Relaxed structures: UAs2

In UAs2, every As atom was replaced by Sb or Bi. Each began in the structure of UAs2, and the atoms and the lattice relaxed within its symmetry.

USb2 (Pnma), spin-polarized, relaxed in r2SCAN (VASP):
{"group": "Pnma", "cell": {"a": 7.623, "b": 4.251, "c": 10.38}, "sites": [["Sb", "4c", 0.1062, 0.25, 0.6729], ["Sb", "4c", 0.1192, 0.25, 0.0537], ["U", "4c", 0.1999, 0.25, 0.3587]]}

UBi2 (Pnma), spin-polarized, relaxed in r2SCAN (VASP):
{"group": "Pnma", "cell": {"a": 7.805, "b": 4.411, "c": 10.828}, "sites": [["Bi", "4c", 0.0954, 0.25, 0.6807], ["Bi", "4c", 0.1268, 0.25, 0.0538], ["U", "4c", 0.2076, 0.25, 0.3557]]}
